Relaxed structures: Ti3WCo2

In Ti3WCo2, a fraction x of the W atoms was replaced by Mo. Every composition used one cell of 12 atoms with 2 of these sites, and the atoms and the lattice relaxed.

Ti3WCo2 (P4/mmm), relaxed in optB88-vdW (VASP):
{"group": "P4/mmm", "cell": {"a": 3.055, "c": 9.016}, "sites": [["Co", "2h", 0.5, 0.5, 0.1535], ["Ti", "1a", 0, 0, 0], ["Ti", "2g", 0, 0, 0.3237], ["W", "1d", 0.5, 0.5, 0.5]]}

Ti3WCo2 (P4/mmm), relaxed in MS-B86bl (VASP):
{"group": "P4/mmm", "cell": {"a": 3.048, "c": 9.03}, "sites": [["Co", "2h", 0.5, 0.5, 0.1539], ["Ti", "1a", 0, 0, 0], ["Ti", "2g", 0, 0, 0.3243], ["W", "1d", 0.5, 0.5, 0.5]]}

Ti3WCo2 (P4/mmm), relaxed in HSE06 (our DFT code):
{"group": "P4/mmm", "cell": {"a": 3.035, "c": 9.045}, "sites": [["Co", "2h", 0.5, 0.5, 0.152], ["Ti", "1a", 0, 0, 0], ["Ti", "2g", 0, 0, 0.3267], ["W", "1d", 0.5, 0.5, 0.5]]}

Ti3WCo2 (P4/mmm), relaxed in HISS (our DFT code):
{"group": "P4/mmm", "cell": {"a": 3.024, "c": 9.053}, "sites": [["Co", "2h", 0.5, 0.5, 0.1521], ["Ti", "1a", 0, 0, 0], ["Ti", "2g", 0, 0, 0.3263], ["W", "1d", 0.5, 0.5, 0.5]]}

Ti6MoWCo4 (I4/mmm), relaxed in PBEsol (our DFT code):
{"group": "I4/mmm", "cell": {"a": 4.28, "c": 17.827}, "sites": [["Co", "4e", 0, 0, 0.1726], ["Co", "4e", 0, 0, 0.3271], ["Mo", "2b", 0, 0, 0.5], ["Ti", "4d", 0, 0.5, 0.25], ["Ti", "8g", 0, 0.5, 0.0876], ["W", "2a", 0, 0, 0]]}

Ti6MoWCo4 (I4/mmm), relaxed in optB88-vdW (VASP):
{"group": "I4/mmm", "cell": {"a": 4.321, "c": 17.981}, "sites": [["Co", "4e", 0, 0, 0.1729], ["Co", "4e", 0, 0, 0.327], ["Mo", "2b", 0, 0, 0.5], ["Ti", "4d", 0, 0.5, 0.25], ["Ti", "8g", 0, 0.5, 0.0875], ["W", "2a", 0, 0, 0]]}

Ti6MoWCo4 (I4/mmm), relaxed in MS-B86bl (VASP):
{"group": "I4/mmm", "cell": {"a": 4.312, "c": 18.012}, "sites": [["Co", "4e", 0, 0, 0.1728], ["Co", "4e", 0, 0, 0.327], ["Mo", "2b", 0, 0, 0.5], ["Ti", "4d", 0, 0.5, 0.25], ["Ti", "8g", 0, 0.5, 0.0872], ["W", "2a", 0, 0, 0]]}

Ti6MoWCo4 (I4/mmm), relaxed in HSE06 (our DFT code):
{"group": "I4/mmm", "cell": {"a": 4.29, "c": 18.039}, "sites": [["Co", "4e", 0, 0, 0.1737], ["Co", "4e", 0, 0, 0.3261], ["Mo", "2b", 0, 0, 0.5], ["Ti", "4d", 0, 0.5, 0.25], ["Ti", "8g", 0, 0.5, 0.086], ["W", "2a", 0, 0, 0]]}

Ti6MoWCo4 (I4/mmm), relaxed in HISS (our DFT code):
{"group": "I4/mmm", "cell": {"a": 4.275, "c": 18.049}, "sites": [["Co", "4e", 0, 0, 0.1735], ["Co", "4e", 0, 0, 0.326], ["Mo", "2b", 0, 0, 0.5], ["Ti", "4d", 0, 0.5, 0.25], ["Ti", "8g", 0, 0.5, 0.0857], ["W", "2a", 0, 0, 0]]}

Ti3MoCo2 (P4/mmm), relaxed in optB88-vdW (VASP):
{"group": "P4/mmm", "cell": {"a": 3.052, "c": 8.972}, "sites": [["Co", "2h", 0.5, 0.5, 0.1545], ["Mo", "1d", 0.5, 0.5, 0.5], ["Ti", "1a", 0, 0, 0], ["Ti", "2g", 0, 0, 0.326]]}

Ti3MoCo2 (P4/mmm), relaxed in MS-B86bl (VASP):
{"group": "P4/mmm", "cell": {"a": 3.049, "c": 8.987}, "sites": [["Co", "2h", 0.5, 0.5, 0.1545], ["Mo", "1d", 0.5, 0.5, 0.5], ["Ti", "1a", 0, 0, 0], ["Ti", "2g", 0, 0, 0.3264]]}
